Hexagonal DyMn6Sn4Ge2 from first principles

The starting structure is Materials Project mp-1213165.

VASP relaxed the atoms and the lattice in PBE, with PBE PAW potentials (Mn_pv, Ge_d, Sn_d, Dy_3), a 520 eV cutoff, Gaussian smearing of 0.1 eV and 6×6×3 k-points along the computed cell's own vectors. The spins are collinear and spin–orbit coupling is left out, so no moment has an orbital part. An atom's moment is the part within a sphere round it, so the atoms' moments needn't add up to the cell's. In a test, such moments on V to Ni lay typically 0.2 to 0.4 μB from measured ordered moments. In a test, a search of spin orders like the one below ended with antiparallel spins for three in four known antiferromagnets, and with parallel ones for seven in eight ferromagnets.

Computing times, on virtual CPUs of a shared Intel Xeon server
Method | k-points | Work | Runs | Total CPU time
PBE (VASP) | 6×6×3 | 1 cell of 13 atoms, relaxed | 5 | 3.6 h
A total includes any relaxation, mostly from another method's geometry, and further runs for band edges, spin states, other properties or references, whose cells and meshes can differ.

The 4f electrons of Dy are frozen in the core, as in Dy³⁺, so no computed moment includes theirs. By Hund's rules the free ion has 10 μB, from spin and orbit together, and a crystal's field can lower that. The PBE formation energy is against the pure elements, each relaxed by the same method, and has no fitted corrections. In a test on known compounds, such values lay typically 0.05 eV per atom from measured enthalpies, and over 0.18 in one case of ten. It doesn't show whether the crystal is stable against other compounds.

The crystal is hexagonal, P6/mmm (No. 191), with a = 5.344 Å, c = 8.714 Å. These and the sites are of the conventional cell, and the computed one has 13 atoms.

Element | Site | Position | Spin moment in PBE, without the 4f electrons of Dy (μB)
Mn | 6i | 0, 1/2, 0.2328 | 2.28
Ge | 2c | 1/3, 2/3, 0 | −0.12
Sn | 2d | 1/3, 2/3, 1/2 | −0.12
Sn | 2e | 0, 0, 0.3341 | −0.12
Dy | 1a | 0, 0, 0 | −0.32

Net spin moment of the 13-atom cell, without the 4f electrons of Dy: PBE gives 12.68 μB
Formation energy: PBE gives −0.209 eV/atom
Volume: PBE gives 16.58 Å³ per atom

In PBE the state given has parallel spins, and no gap or one of under 0.1 eV. Its spins started with sizes of 4 μB on Mn. The crystal was first relaxed from a start with parallel spins, and two other patterns of signs were then tried at that geometry. The first state is the one given. The nearest other had antiparallel spins that cancel, and lay 22 meV per atom of Mn above it. An order that wasn't tried may lie lower. The relaxation kept the symmetry of the atoms and their starting spins. Any distortions of under 0.02 Å were then averaged out.